Relaxed structures: Sc3Se2S

In Sc3Se2S, every Sc atom was replaced by In or La. Each began in the structure of Sc3Se2S, and the atoms and the lattice relaxed within its symmetry.

Sc3Se2S (Immm), relaxed in PBEsol (VASP):
{"group": "Immm", "cell": {"a": 3.752, "b": 5.287, "c": 11.423}, "sites": [["S", "2d", 0, 0.5, 0], ["Sc", "2a", 0, 0, 0], ["Sc", "4i", 0, 0, 0.3538], ["Se", "4j", 0, 0.5, 0.3273]]}

In3Se2S (Immm), unstable to distortion according to a learned potential, relaxed in PBEsol (VASP):
{"group": "Immm", "cell": {"a": 4.053, "b": 5.741, "c": 12.212}, "sites": [["In", "2a", 0, 0, 0], ["In", "4i", 0, 0, 0.3412], ["S", "2d", 0, 0.5, 0], ["Se", "4j", 0, 0.5, 0.336]]}

La3Se2S (Immm), relaxed in r2SCAN (VASP):
{"group": "Immm", "cell": {"a": 4.258, "b": 6.034, "c": 12.806}, "sites": [["La", "2a", 0, 0, 0], ["La", "4i", 0, 0, 0.3424], ["S", "2d", 0, 0.5, 0], ["Se", "4j", 0, 0.5, 0.3301]]}

La3Se2S (Immm), relaxed in PBEsol (VASP):
{"group": "Immm", "cell": {"a": 4.199, "b": 5.952, "c": 12.629}, "sites": [["La", "2a", 0, 0, 0], ["La", "4i", 0, 0, 0.3419], ["S", "2d", 0, 0.5, 0], ["Se", "4j", 0, 0.5, 0.3301]]}

In3Se2S (Immm), held on the lattice of Sc3Se2S, relaxed in r2SCAN (VASP):
{"group": "Immm", "cell": {"a": 3.811, "b": 5.351, "c": 11.539}, "sites": [["In", "2a", 0, 0, 0], ["In", "4i", 0, 0, 0.3405], ["S", "2d", 0, 0.5, 0], ["Se", "4j", 0, 0.5, 0.3326]]}

In3Se2S (Immm), held on the lattice of Sc3Se2S, relaxed in PBEsol (VASP):
{"group": "Immm", "cell": {"a": 3.752, "b": 5.287, "c": 11.423}, "sites": [["In", "2a", 0, 0, 0], ["In", "4i", 0, 0, 0.3411], ["S", "2d", 0, 0.5, 0], ["Se", "4j", 0, 0.5, 0.3316]]}
